Relaxed structures: CsVS3

The amount of Ba in CsVS3 was varied, by putting it in place of one Cs atom in cells of 30 and 20 atoms. In each cell the atoms and the lattice relaxed.

Ba substituting for Cs in CsVS3 (P-1), 16.7% Ba, spin-polarized, relaxed in PBEsol:
30
Lattice="4.1631 -2.8725 6.6965 -4.0871 3.8797 6.7528 -9.1497 -6.6918 -0.1171" pbc="T T T"
Ba -8.75 -5.094 1.338
S -1.093 -2.45 2.056
S -5.908 -5.543 2.733
V -5.201 -1.883 3.235
V -2.213 -0.954 3.222
V 0.671 -1.85 3.389
S -10.526 -4.011 3.656
S -4.802 -4.059 3.829
S -6.246 -0.303 4.39
S -0.433 -0.233 4.435
S -3.45 -1.691 4.868
S -9.276 -1.698 4.974
S 2.25 -1.748 5.133
Cs -4.193 2.041 5.533
Cs -1.905 -4.727 5.58
Cs -7.562 -4.649 5.668
Cs -7.264 -0.83 7.629
Cs -1.48 -1.014 7.704
S -11.361 -3.973 8.337
S 0.187 -4.001 8.282
S -5.73 -3.814 8.445
S -2.921 -5.437 8.801
S -8.655 -5.297 8.821
S 1.643 -1.606 9.288
S -4.301 -1.586 9.506
V -3.951 -3.831 9.991
V -6.92 -4.659 10.081
V -9.717 -3.856 10.111
S -3.129 -0.204 10.647
S -8.032 -3.438 11.602

Ba substituting for Cs in CsVS3 (P-1), 25% Ba, spin-polarized, relaxed in PBEsol:
20
Lattice="-3.3197 -6.7049 -0.1172 4.1907 -2.8832 6.6878 -4.0078 3.8757 6.6671" pbc="T T T"
Ba -2.898 -5.086 1.348
S -1.198 -2.584 2.095
V -2.228 -0.95 3.214
V 0.659 -1.902 3.301
S -4.687 -4.003 3.659
S 1.034 -4.106 3.837
S -0.376 -0.212 4.3
S -3.401 -1.635 4.909
S 2.218 -1.777 5.06
Cs -1.739 -4.617 5.592
Cs -1.344 -0.896 7.528
S -5.469 -4.022 8.176
S 0.2 -3.863 8.345
S -2.713 -5.295 8.703
S 1.671 -1.592 9.288
S -4.071 -1.683 9.36
V -1.008 -4.663 10.005
V -3.818 -3.881 9.978
S -2.163 -3.457 11.503
Cs -0.037 -0.899 12.178
